Relaxed structures: ScGaN2

In ScGaN2, every Ga atom was replaced by Al or In. Each began in the structure of ScGaN2, and the atoms and the lattice relaxed within its symmetry.

ScAlN2 (P4/mmm), held on the lattice of ScGaN2, relaxed in PBE (VASP):
{"group": "P4/mmm", "cell": {"a": 3.12, "c": 4.451}, "sites": [["Al", "1a", 0, 0, 0], ["N", "1b", 0, 0, 0.5], ["N", "1c", 0.5, 0.5, 0], ["Sc", "1d", 0.5, 0.5, 0.5]]}
